Relaxed structures: VRu2Zn

The amount of Hf in VRu2Zn was varied, by putting it in place of one V atom in cells of 32 and 16 atoms. In each cell the atoms and the lattice relaxed.

VRu2Zn (P4/mmm), relaxed in LDA (GPAW):
{"group": "P4/mmm", "cell": {"a": 2.954, "c": 5.859}, "sites": [["Ru", "2h", 0.5, 0.5, 0.2431], ["V", "1a", 0, 0, 0], ["Zn", "1b", 0, 0, 0.5]]}

VRu2Zn (P4/mmm), relaxed in r2SCAN+SOC (our DFT code):
{"group": "P4/mmm", "cell": {"a": 2.991, "c": 5.948}, "sites": [["Ru", "2h", 0.5, 0.5, 0.2417], ["V", "1a", 0, 0, 0], ["Zn", "1b", 0, 0, 0.5]]}

VRu2Zn (P4/mmm), relaxed in HSE06 (our DFT code):
{"group": "P4/mmm", "cell": {"a": 2.971, "c": 5.991}, "sites": [["Ru", "2h", 0.5, 0.5, 0.2385], ["V", "1a", 0, 0, 0], ["Zn", "1b", 0, 0, 0.5]]}

Hf substituting for V in VRu2Zn (P4/mmm), 12.5% Hf, relaxed in r2SCAN (our DFT code):
{"group": "I4/mmm", "cell": {"a": 8.544, "c": 11.861}, "sites": [["Hf", "2a", 0, 0, 0], ["Ru", "16n", 0, 0.2486, 0.3789], ["Ru", "16n", 0, 0.2581, 0.1244], ["V", "2b", 0, 0, 0.5], ["V", "4c", 0, 0.5, 0], ["V", "8h", 0.2473, 0.2473, 0.5], ["Zn", "4d", 0, 0.5, 0.25], ["Zn", "4e", 0, 0, 0.2488], ["Zn", "8f", 0.25, 0.25, 0.25]]}

Hf substituting for V in VRu2Zn (P4/mmm), 12.5% Hf, relaxed in PBEsol (our DFT code):
{"group": "I4/mmm", "cell": {"a": 8.503, "c": 11.805}, "sites": [["Hf", "2a", 0, 0, 0], ["Ru", "16n", 0, 0.2486, 0.3787], ["Ru", "16n", 0, 0.2581, 0.1243], ["V", "2b", 0, 0, 0.5], ["V", "4c", 0, 0.5, 0], ["V", "8h", 0.2473, 0.2473, 0.5], ["Zn", "4d", 0, 0.5, 0.25], ["Zn", "4e", 0, 0, 0.2486], ["Zn", "8f", 0.25, 0.25, 0.25]]}

Hf substituting for V in VRu2Zn (P4/mmm), 12.5% Hf, relaxed in r2SCAN+SOC (our DFT code):
{"group": "I4/mmm", "cell": {"a": 8.544, "c": 11.861}, "sites": [["Hf", "2a", 0, 0, 0], ["Ru", "16n", 0, 0.2486, 0.3789], ["Ru", "16n", 0, 0.258, 0.1244], ["V", "2b", 0, 0, 0.5], ["V", "4c", 0, 0.5, 0], ["V", "8h", 0.2473, 0.2473, 0.5], ["Zn", "4d", 0, 0.5, 0.25], ["Zn", "4e", 0, 0, 0.2488], ["Zn", "8f", 0.25, 0.25, 0.25]]}

Hf substituting for V in VRu2Zn (P4/mmm), 12.5% Hf, relaxed in HSE06 (our DFT code):
{"group": "I4/mmm", "cell": {"a": 8.493, "c": 11.942}, "sites": [["Hf", "2a", 0, 0, 0], ["Ru", "16n", 0, 0.2484, 0.3809], ["Ru", "16n", 0, 0.2587, 0.1227], ["V", "2b", 0, 0, 0.5], ["V", "4c", 0, 0.5, 0], ["V", "8h", 0.2469, 0.2469, 0.5], ["Zn", "4d", 0, 0.5, 0.25], ["Zn", "4e", 0, 0, 0.2486], ["Zn", "8f", 0.25, 0.25, 0.25]]}

Hf substituting for V in VRu2Zn (P4/mmm), 25% Hf, relaxed in r2SCAN (our DFT code):
{"group": "I4/mmm", "cell": {"a": 6.1, "c": 11.827}, "sites": [["Hf", "2a", 0, 0, 0], ["Ru", "16m", 0.2416, 0.2416, 0.3756], ["V", "2b", 0, 0, 0.5], ["V", "4c", 0, 0.5, 0], ["Zn", "4d", 0, 0.5, 0.25], ["Zn", "4e", 0, 0, 0.244]]}

Hf substituting for V in VRu2Zn (P4/mmm), 25% Hf, relaxed in PBEsol (our DFT code):
{"group": "I4/mmm", "cell": {"a": 6.071, "c": 11.767}, "sites": [["Hf", "2a", 0, 0, 0], ["Ru", "16m", 0.2415, 0.2415, 0.3755], ["V", "2b", 0, 0, 0.5], ["V", "4c", 0, 0.5, 0], ["Zn", "4d", 0, 0.5, 0.25], ["Zn", "4e", 0, 0, 0.2436]]}

Hf substituting for V in VRu2Zn (P4/mmm), 25% Hf, relaxed in LDA (GPAW):
{"group": "I4/mmm", "cell": {"a": 6.025, "c": 11.639}, "sites": [["Hf", "2a", 0, 0, 0], ["Ru", "16m", 0.2416, 0.2416, 0.375], ["V", "2b", 0, 0, 0.5], ["V", "4c", 0, 0.5, 0], ["Zn", "4d", 0, 0.5, 0.25], ["Zn", "4e", 0, 0, 0.2437]]}

Hf substituting for V in VRu2Zn (P4/mmm), 25% Hf, relaxed in r2SCAN+SOC (our DFT code):
{"group": "I4/mmm", "cell": {"a": 6.1, "c": 11.828}, "sites": [["Hf", "2a", 0, 0, 0], ["Ru", "16m", 0.2417, 0.2417, 0.3756], ["V", "2b", 0, 0, 0.5], ["V", "4c", 0, 0.5, 0], ["Zn", "4d", 0, 0.5, 0.25], ["Zn", "4e", 0, 0, 0.2441]]}

Hf substituting for V in VRu2Zn (P4/mmm), 25% Hf, relaxed in HSE06 (our DFT code):
{"group": "I4/mmm", "cell": {"a": 6.066, "c": 11.911}, "sites": [["Hf", "2a", 0, 0, 0], ["Ru", "16m", 0.2413, 0.2413, 0.3775], ["V", "2b", 0, 0, 0.5], ["V", "4c", 0, 0.5, 0], ["Zn", "4d", 0, 0.5, 0.25], ["Zn", "4e", 0, 0, 0.244]]}
